Relaxed structures: In2NAs

Biaxial strain was applied to In2NAs in the (11-20) plane. Positive strain is tensile. Indices refer to the conventional cell of the ordered crystal (R3m). The atoms and the rest of the lattice relaxed, so that the only stress is the imposed one.

In2NAs (R3m), -3% biaxial strain in the (11-20) plane, relaxed in PBE (VASP):
{"group": "Cm", "cell": {"a": 6.599, "b": 4.042, "c": 6.836, "beta": 108.77}, "sites": [["As", "2a", 0.4875, 0, 0.4901], ["In", "2a", 0.3672, 0, 0.0848], ["In", "2a", 0.3917, 0.5, 0.6706], ["N", "2a", 0.0037, 0, 0.0045]]}

In2NAs (R3m), -1.5% biaxial strain in the (11-20) plane, relaxed in PBE (VASP):
{"group": "Cm", "cell": {"a": 6.701, "b": 3.982, "c": 6.941, "beta": 108.77}, "sites": [["As", "2a", 0.4927, 0, 0.4896], ["In", "2a", 0.3639, 0, 0.0857], ["In", "2a", 0.3918, 0.5, 0.6721], ["N", "2a", 0.0017, 0, 0.0027]]}

In2NAs (R3m), +1.5% biaxial strain in the (11-20) plane, relaxed in PBE (VASP):
{"group": "Cm", "cell": {"a": 6.906, "b": 3.876, "c": 7.153, "beta": 108.77}, "sites": [["As", "2a", 0.0003, 0.5, 0.5106], ["In", "2a", 0.1099, 0, 0.3253], ["In", "2a", 0.1388, 0.5, 0.9133], ["N", "2a", 0.001, 0, 0.0008]]}

In2NAs (R3m), +3% biaxial strain in the (11-20) plane, relaxed in PBE (VASP):
{"group": "Cm", "cell": {"a": 7.008, "b": 3.822, "c": 7.258, "beta": 108.77}, "sites": [["As", "2a", 0.4975, 0, 0.5104], ["In", "2a", 0.1113, 0, 0.3239], ["In", "2a", 0.139, 0.5, 0.9134], ["N", "2a", 0.0022, 0, 0.0024]]}

In2NAs (R3m), +3% biaxial strain in the (11-20) plane, other dimensions held, relaxed in PBE (VASP):
{"group": "Cm", "cell": {"a": 7.008, "b": 3.928, "c": 7.258, "beta": 108.77}, "sites": [["As", "2a", 0.0003, 0.5, 0.4918], ["In", "2a", 0.3621, 0, 0.0864], ["In", "2a", 0.3899, 0.5, 0.6745], ["N", "2a", 0.4978, 0.5, 0.9972]]}
